Relaxed structures: PtPBr

Sheets with different numbers of (0001) layers were taken from layered PtPBr, stacked as in the bulk. Each sheet stands free in vacuum, and its atoms and in-plane lattice relaxed.

A sheet of PtPBr (P3m1), 1 layer, relaxed in PBE+D3(BJ) (GPAW):
3
Lattice="3.4841 0 0 -1.742 3.0173 0 0 0 16.0238" pbc="T T F"
Br 0 2.012 6.477
Pt 1.742 1.006 8.29
P 0 0 9.546

A sheet of PtPBr (P3m1), 2 layers, relaxed in PBE+D3(BJ) (GPAW):
6
Lattice="3.4925 0 0 -1.7462 3.0246 0 0 0 21.9623" pbc="T T F"
Br 0 2.016 6.434
Pt 1.746 1.008 8.242
P 0 0 9.487
Br 0 2.016 12.477
Pt 1.746 1.008 14.275
P 0 0 15.529

A sheet of PtPBr (P3m1), 3 layers, relaxed in PBE+D3(BJ) (GPAW):
9
Lattice="3.4963 0 0 -1.7482 3.0279 0 0 0 27.9009" pbc="T T F"
Br 0 2.019 6.408
Pt 1.748 1.009 8.214
P 0 0 9.458
Br 0 2.019 12.433
Pt 1.748 1.009 14.227
P 0 0 15.472
Br 0 2.019 18.446
Pt 1.748 1.009 20.24
P 0 0 21.492

A sheet of PtPBr (P3m1), 5 layers, relaxed in PBE+D3(BJ) (GPAW):
15
Lattice="3.5001 0 0 -1.7501 3.0312 0 0 0 39.7781" pbc="T T F"
Br 0 2.021 6.391
Pt 1.75 1.01 8.194
P 0 0 9.436
Br 0 2.021 12.394
Pt 1.75 1.01 14.187
P 0 0 15.429
Br 0 2.021 18.372
Pt 1.75 1.01 20.164
P 0 0 21.407
Br 0 2.021 24.351
Pt 1.75 1.01 26.144
P 0 0 27.387
Br 0 2.021 30.346
Pt 1.75 1.01 32.137
P 0 0 33.387
